Relaxed structures: SrThCl6

Shear strain was applied to SrThCl6 between [11-20] and [0001]. The strain is the decrease of the right angle between them, in hundredths of a radian. Only the atoms relaxed in the strained cells.

SrThCl6 (R-3), relaxed in r2SCAN (our DFT code):
{"group": "R-3", "cell": {"a": 6.824, "c": 19.508}, "sites": [["Cl", "18f", 0.0065, 0.6564, 0.0865], ["Sr", "3a", 0, 0, 0], ["Th", "3b", 0, 0, 0.5]]}

SrThCl6 (R-3), relaxed in PBEsol (our DFT code):
{"group": "R-3", "cell": {"a": 6.792, "c": 19.294}, "sites": [["Cl", "18f", 0.0076, 0.3244, 0.4198], ["Sr", "3a", 0, 0, 0], ["Th", "3b", 0, 0, 0.5]]}

SrThCl6 (R-3), relaxed in r2SCAN+D4 (our DFT code):
{"group": "R-3", "cell": {"a": 6.748, "c": 19.4}, "sites": [["Cl", "18f", 0.0001, 0.6497, 0.9138], ["Sr", "3a", 0, 0, 0], ["Th", "3b", 0, 0, 0.5]]}

SrThCl6 (R-3), relaxed in MS0 (VASP):
{"group": "R-3", "cell": {"a": 6.849, "c": 19.496}, "sites": [["Cl", "18f", 0.0093, 0.324, 0.4201], ["Sr", "3a", 0, 0, 0], ["Th", "3b", 0, 0, 0.5]]}

SrThCl6 (R-3), +0.75% shear strain between [11-20] and [0001], relaxed in r2SCAN (our DFT code):
{"group": "P-1", "cell": {"a": 6.824, "b": 6.824, "c": 7.581, "alpha": 89.82, "beta": 63.46, "gamma": 60.0}, "sites": [["Cl", "2i", 0.1677, 0.2641, 0.7415], ["Cl", "2i", 0.1686, 0.0935, 0.2615], ["Cl", "2i", 0.4768, 0.4286, 0.2585], ["Sr", "1a", 0, 0, 0], ["Th", "1g", 0, 0.5, 0.5]]}

SrThCl6 (R-3), +0.75% shear strain between [11-20] and [0001], relaxed in PBEsol (our DFT code):
{"group": "P-1", "cell": {"a": 6.792, "b": 6.792, "c": 7.511, "alpha": 89.82, "beta": 63.32, "gamma": 60.0}, "sites": [["Cl", "2i", 0.1651, 0.2641, 0.7419], ["Cl", "2i", 0.1658, 0.0958, 0.2616], ["Cl", "2i", 0.4772, 0.4257, 0.2581], ["Sr", "1a", 0, 0, 0], ["Th", "1g", 0, 0.5, 0.5]]}

SrThCl6 (R-3), +0.75% shear strain between [11-20] and [0001], relaxed in r2SCAN+D4 (our DFT code):
{"group": "P-1", "cell": {"a": 6.748, "b": 6.748, "c": 7.528, "alpha": 89.82, "beta": 63.58, "gamma": 60.0}, "sites": [["Cl", "2i", 0.1737, 0.2645, 0.7423], ["Cl", "2i", 0.1761, 0.0867, 0.2606], ["Cl", "2i", 0.4772, 0.4351, 0.2579], ["Sr", "1a", 0, 0, 0], ["Th", "1g", 0, 0.5, 0.5]]}

SrThCl6 (R-3), +0.75% shear strain between [11-20] and [0001], relaxed in MS0 (VASP):
{"group": "P-1", "cell": {"a": 6.849, "b": 6.849, "c": 7.585, "alpha": 63.37, "beta": 89.82, "gamma": 60.0}, "sites": [["Cl", "2i", 0.0966, 0.1669, 0.2624], ["Cl", "2i", 0.2658, 0.1652, 0.7408], ["Cl", "2i", 0.4278, 0.4744, 0.2593], ["Sr", "1a", 0, 0, 0], ["Th", "1f", 0.5, 0, 0.5]]}

SrThCl6 (R-3), +1.5% shear strain between [11-20] and [0001], relaxed in r2SCAN (our DFT code):
{"group": "P-1", "cell": {"a": 6.824, "b": 6.824, "c": 7.559, "alpha": 89.63, "beta": 63.58, "gamma": 60.0}, "sites": [["Cl", "2i", 0.1666, 0.094, 0.2635], ["Cl", "2i", 0.1688, 0.2646, 0.7426], ["Cl", "2i", 0.4767, 0.427, 0.2576], ["Sr", "1a", 0, 0, 0], ["Th", "1g", 0, 0.5, 0.5]]}

SrThCl6 (R-3), +1.5% shear strain between [11-20] and [0001], relaxed in PBEsol (our DFT code):
{"group": "P-1", "cell": {"a": 6.792, "b": 6.792, "c": 7.489, "alpha": 63.45, "beta": 89.63, "gamma": 60.0}, "sites": [["Cl", "2i", 0.0963, 0.1634, 0.2639], ["Cl", "2i", 0.2647, 0.1661, 0.743], ["Cl", "2i", 0.4239, 0.4771, 0.257], ["Sr", "1a", 0, 0, 0], ["Th", "1f", 0.5, 0, 0.5]]}

SrThCl6 (R-3), +1.5% shear strain between [11-20] and [0001], relaxed in r2SCAN+D4 (our DFT code):
{"group": "P-1", "cell": {"a": 6.748, "b": 6.748, "c": 7.506, "alpha": 89.63, "beta": 63.7, "gamma": 60.0}, "sites": [["Cl", "2i", 0.1742, 0.0872, 0.2625], ["Cl", "2i", 0.1747, 0.265, 0.7433], ["Cl", "2i", 0.4771, 0.4335, 0.257], ["Sr", "1a", 0, 0, 0], ["Th", "1g", 0, 0.5, 0.5]]}

SrThCl6 (R-3), +1.5% shear strain between [11-20] and [0001], relaxed in MS0 (VASP):
{"group": "P-1", "cell": {"a": 6.849, "b": 6.849, "c": 7.563, "alpha": 89.63, "beta": 63.49, "gamma": 60.0}, "sites": [["Cl", "2i", 0.1648, 0.0971, 0.2645], ["Cl", "2i", 0.1662, 0.2663, 0.7419], ["Cl", "2i", 0.4743, 0.4262, 0.2584], ["Sr", "1a", 0, 0, 0], ["Th", "1g", 0, 0.5, 0.5]]}

SrThCl6 (R-3), +2.25% shear strain between [11-20] and [0001], relaxed in r2SCAN (our DFT code):
{"group": "P-1", "cell": {"a": 6.824, "b": 6.824, "c": 7.537, "alpha": 63.71, "beta": 89.45, "gamma": 60.0}, "sites": [["Cl", "2i", 0.0945, 0.1645, 0.2655], ["Cl", "2i", 0.2651, 0.1699, 0.7436], ["Cl", "2i", 0.4255, 0.4765, 0.2567], ["Sr", "1a", 0, 0, 0], ["Th", "1f", 0.5, 0, 0.5]]}

SrThCl6 (R-3), +2.25% shear strain between [11-20] and [0001], relaxed in PBEsol (our DFT code):
{"group": "P-1", "cell": {"a": 6.792, "b": 6.792, "c": 7.468, "alpha": 89.45, "beta": 63.57, "gamma": 60.0}, "sites": [["Cl", "2i", 0.1611, 0.0967, 0.2661], ["Cl", "2i", 0.1672, 0.2654, 0.7442], ["Cl", "2i", 0.477, 0.4223, 0.2559], ["Sr", "1a", 0, 0, 0], ["Th", "1g", 0, 0.5, 0.5]]}

SrThCl6 (R-3), +2.25% shear strain between [11-20] and [0001], relaxed in r2SCAN+D4 (our DFT code):
{"group": "P-1", "cell": {"a": 6.748, "b": 6.748, "c": 7.485, "alpha": 89.44, "beta": 63.83, "gamma": 60.0}, "sites": [["Cl", "2i", 0.1722, 0.0877, 0.2644], ["Cl", "2i", 0.176, 0.2652, 0.7442], ["Cl", "2i", 0.477, 0.4319, 0.2561], ["Sr", "1a", 0, 0, 0], ["Th", "1g", 0, 0.5, 0.5]]}

SrThCl6 (R-3), +2.25% shear strain between [11-20] and [0001], relaxed in MS0 (VASP):
{"group": "P-1", "cell": {"a": 6.849, "b": 6.849, "c": 7.542, "alpha": 63.61, "beta": 89.45, "gamma": 60.0}, "sites": [["Cl", "2i", 0.0976, 0.1627, 0.2665], ["Cl", "2i", 0.2667, 0.1674, 0.7429], ["Cl", "2i", 0.4247, 0.4741, 0.2574], ["Sr", "1a", 0, 0, 0], ["Th", "1f", 0.5, 0, 0.5]]}
